Orthorhombic ZnGa3Al4 from first principles

The starting structure is a calculated one from the Alexandria database (agm003557640).

Method
Our DFT code relaxed the cell in PBEsol, with our DFT code's soft PAW datasets, plane waves to 420 eV, Gaussian smearing of 0.1 eV. A copy was also relaxed with the machine-learned potential PET-OMAD-S.

Computing times, on virtual CPUs of a shared AMD EPYC server
Method | k-points | One run
PBEsol (our DFT code) | 9×9×9 | 52 s on 1 CPU
r2SCAN (GPAW) | 9×9×9 | not given
v2-sregTM (VASP) | 9×9×9 | not given
HSE06 (our DFT code) | 7×7×7 | 54 s on 6 CPUs
HSEsol (our DFT code) | 7×7×7 | 66 s on 6 CPUs
PET-OMAD-S | n/a | under 1 s on 1 CPU
One run is the wall time to compute the 8-atom cell from scratch, at fixed geometry with those k-points, plus any analysis of its bands, orbitals and charges, which differs between methods.

PBEsol: This metal's shear constants change too much with the k-mesh or smearing to give. The density of states is a broadened average over interpolated bands, and can be 20% or more from the value at the Fermi level itself.

Properties
Formation energy (eV/atom): PBEsol gives 0.052, PET-OMAD-S gives 0.050
Volume per atom (Å³): PBEsol gives 16.93, PET-OMAD-S gives 16.93
Bulk modulus (GPa): PBEsol gives 70, PET-OMAD-S gives 65
Density of states at E_F (states/eV per atom): PBEsol gives 0.36
Highest phonon at Γ (cm⁻¹): PBEsol gives 335, PET-OMAD-S gives 330

It has no band gap in PBEsol, and the states at the Fermi level are mainly Ga p and Al p. It has none in HSE06 or HSEsol either.

Stability
At 0 K, PBEsol finds no imaginary vibration at the zone centre, though PET-OMAD-S finds a vibration that is very soft or unstable. In PBEsol it is unstable against its elements.

Structure
data_ZnGa3Al4
_symmetry_space_group_name_H-M 'Imm2'
_symmetry_Int_Tables_number 44
_cell_length_a 5.479
_cell_length_b 9.071
_cell_length_c 5.451
_cell_angle_alpha 90
_cell_angle_beta 90
_cell_angle_gamma 90
loop_
_atom_site_label
_atom_site_fract_x
_atom_site_fract_y
_atom_site_fract_z
Al1 0.2531 0 0.5722
Al2 0 0.2665 0.826
Zn1 0 0 0.0022
Ga1 0.5 0 0.015
Ga2 0 0.2152 0.3239